Trigonal PbZnSSe from first principles

PbZnSSe was derived from CdZnSSe (R3m; itself made from CdS by substitution) by replacing Cd by Pb.

How was it computed?
Our DFT code relaxed the cell in PBEsol, with our DFT code's soft PAW datasets, plane waves to 420 eV, Gaussian smearing of 0.02 eV. That geometry also served for the hybrid HSE06@PBE (GPAW). A copy was also relaxed with r2SCAN+SOC (our DFT code).

Computing times, on virtual CPUs of a shared Intel Xeon (Granite Rapids) server
Method | k-points | One run
PBEsol (our DFT code) | 9×9×9 | 76 s on 1 CPU
r2SCAN+SOC (our DFT code) | 9×9×9 | 1.8 min on 6 CPUs
HSE06@PBE (GPAW) | 5×5×5 | not given
One run is the wall time to compute the 4-atom cell from scratch, at fixed geometry with those k-points, plus any analysis of its bands, orbitals and charges, which differs between methods.

A machine-learned potential finds that this structure, once disturbed, distorts and gains at least 45 meV per atom. The HSE06@PBE k-mesh misses a band edge, which was reached by a step of 0.45 eV along the PBEsol bands. The formation energy's elemental references include the S8 molecule. In PBEsol, the valence edge lies off the points of symmetry and was only roughly located, which at times puts the hole mass 10% or more off.

Where are the atoms?
The crystal is trigonal (R3m). Its primitive cell in extended XYZ format, in Å:
4
Lattice="-4.0417 0 0 2.0209 -3.5002 0 2.0209 1.1667 7.8172" pbc="T T T"
S 0 0 2.49
Zn 0 0 0.097
Se 2.021 -1.167 7.19
Pb -2.021 -1.167 3.903

Zn has 1 S at 2.39 and 3 Se at 2.44 Å; Pb has 3 S at 2.73 and 1 Se at 3.29 Å.

What is known of its stability?
At 0 K, PBEsol finds it unstable against strain, though PBEsol in the program VASP finds no imaginary vibration at the zone centre.

What does the calculation predict?
Property | PBEsol | HSE06@PBE | r2SCAN+SOC
Band gap (eV) | 0.76 | 1.40 | 0.99
Formation energy (eV/atom) | −0.459 | n/a | −0.576
Volume per atom (Å³) | 27.65 | n/a | 28.33
Mean static permittivity | 11.6 | n/a | n/a
Harmonic-mean electron mass (m_e) | 0.463 | n/a | 0.528
Harmonic-mean hole mass (m_e) | 0.61 | n/a | 0.59

In PBEsol the gap is indirect; the valence edge is mainly S p and Se p.